Relaxed structures: InAl2N3

The amount of Si in InAl2N3 was varied, by putting it in place of one In atom (site 1 of 2) in cells of 36 and 24 atoms. In each cell the atoms and the lattice relaxed.

InAl2N3 (Cm), relaxed in LDA (VASP):
{"group": "Cm", "cell": {"a": 11.899, "b": 3.21, "c": 7.612, "beta": 104.76}, "sites": [["Al", "2a", 0.0497, 0, 0.6089], ["Al", "2a", 0.1048, 0, 0.2257], ["Al", "2a", 0.3952, 0, 0.2749], ["Al", "2a", 0.4501, 0, 0.8939], ["In", "2a", 0.2211, 0.5, 0.9531], ["In", "2a", 0.2782, 0.5, 0.55], ["N", "2a", 0.0847, 0.5, 0.0876], ["N", "2a", 0.1345, 0.5, 0.67], ["N", "2a", 0.2606, 0, 0.3664], ["N", "2a", 0.3364, 0, 0.0225], ["N", "2a", 0.4406, 0.5, 0.7533], ["N", "2a", 0.4841, 0.5, 0.3538]]}

Si substituting for In (site 1 of 2) in InAl2N3 (Cm), 16.7% Si, relaxed in LDA (VASP):
36
Lattice="1.9253 0 -7.3193 -5.9082 4.7852 0.0156 5.9082 4.7852 -0.0156" pbc="T T T"
In -0.764 4.775 -6.956
In 5.144 6.391 -6.971
In 5.119 3.19 -6.907
Al 2.295 7.975 -6.567
Al 2.336 1.568 -6.52
Al 2.336 4.813 -6.52
N -3.837 4.751 -5.507
N 2.071 6.415 -5.523
N 2.406 3.19 -5.291
N -0.258 1.621 -4.891
N -0.258 4.76 -4.891
N -0.589 7.975 -4.704
Al 6.431 4.775 -4.451
Al 0.647 3.19 -4.423
Al 0.523 6.391 -4.436
In -2.236 4.771 -4.06
In 3.672 6.395 -4.075
Si 3.687 3.19 -3.98
N 3.552 4.588 -2.895
N -2.356 6.578 -2.879
N -2.375 3.19 -2.661
N 0.868 3.19 -2.574
N -5.017 4.791 -2.577
N 0.891 6.375 -2.593
Al 1.78 1.62 -2.044
Al 1.78 4.76 -2.044
Al 1.775 7.975 -2.009
Al -0.796 3.19 -1.653
Al 5.106 4.765 -1.696
Al -0.802 6.4 -1.68
N -0.819 1.588 -0.65
N -0.819 4.792 -0.65
N -0.861 7.975 -0.657
N 1.989 1.593 -0.193
N 1.989 4.788 -0.193
N 1.965 7.975 -0.166

Si substituting for In (site 1 of 2) in InAl2N3 (Cm), 25% Si, relaxed in LDA (VASP):
24
Lattice="-5.8659 1.5976 0.0465 -0.0078 6.3617 0.0087 1.9427 3.1687 -7.3139" pbc="T T T"
In -0.701 4.752 -6.85
In -0.725 7.942 -6.927
Al -3.535 6.331 -6.525
Al -3.519 9.531 -6.454
N -3.792 7.899 -5.496
N -3.508 4.778 -5.234
N -0.268 7.97 -4.853
N -0.577 4.769 -4.63
Al 0.575 3.208 -4.406
Al 0.531 6.338 -4.441
In -2.229 7.964 -4.03
Si -2.211 4.771 -3.93
N -2.354 3.385 -2.833
N -2.336 6.171 -2.849
N -4.925 7.946 -2.563
N -5.001 4.791 -2.525
Al -4.107 3.212 -1.994
Al -4.079 6.342 -1.982
Al -0.797 3.221 -1.665
Al -0.767 6.326 -1.705
N -0.825 1.567 -0.742
N -0.803 4.799 -0.623
N -3.884 3.161 -0.155
N -3.898 6.374 -0.139
